Relaxed structures: InBi

Films of InBi with (11-20) faces were cut to different thicknesses. Each has the bulk's composition, and bare surfaces. The in-plane lattice was held at the bulk's, and all atoms relaxed.

The (11-20) surface of InBi (P63/mmc), 4.3 Å film, relaxed in PBE:
8
Lattice="7.8408 0 0 0 7.505 0 0 0 15.1665" pbc="T T F"
Bi 5.881 1.877 5.999
Bi 1.96 5.628 5.999
In 0 0 7.583
In 3.92 0 7.583
In 0 3.753 7.584
In 3.92 3.753 7.584
Bi 1.96 1.876 9.168
Bi 5.881 5.629 9.168

The (11-20) surface of InBi (P63/mmc), 6.5 Å film, relaxed in PBE:
12
Lattice="7.8408 0 0 0 7.505 0 0 0 17.333" pbc="T T F"
Bi 5.881 1.599 6.195
Bi 1.96 5.906 6.195
In 0 3.753 6.709
In 3.92 3.753 6.709
In 0 0 8.667
In 3.92 0 8.667
Bi 1.96 2.394 8.667
Bi 5.881 5.111 8.667
In 0 3.753 10.624
In 3.92 3.753 10.624
Bi 5.881 1.599 11.138
Bi 1.96 5.906 11.138

The (11-20) surface of InBi (P63/mmc), 8.7 Å film, relaxed in PBE:
16
Lattice="7.8408 0 0 0 7.505 0 0 0 19.4995" pbc="T T F"
Bi 5.881 1.876 5.852
Bi 1.96 5.629 5.852
In 0 0 7.427
In 3.92 0 7.427
In 0 3.753 7.427
In 3.92 3.753 7.427
Bi 1.96 1.877 9.122
Bi 5.881 5.629 9.122
Bi 5.881 1.876 10.377
Bi 1.96 5.629 10.377
In 0 0 12.073
In 3.92 0 12.073
In 0 3.753 12.072
In 3.92 3.753 12.072
Bi 1.96 1.876 13.647
Bi 5.881 5.629 13.647
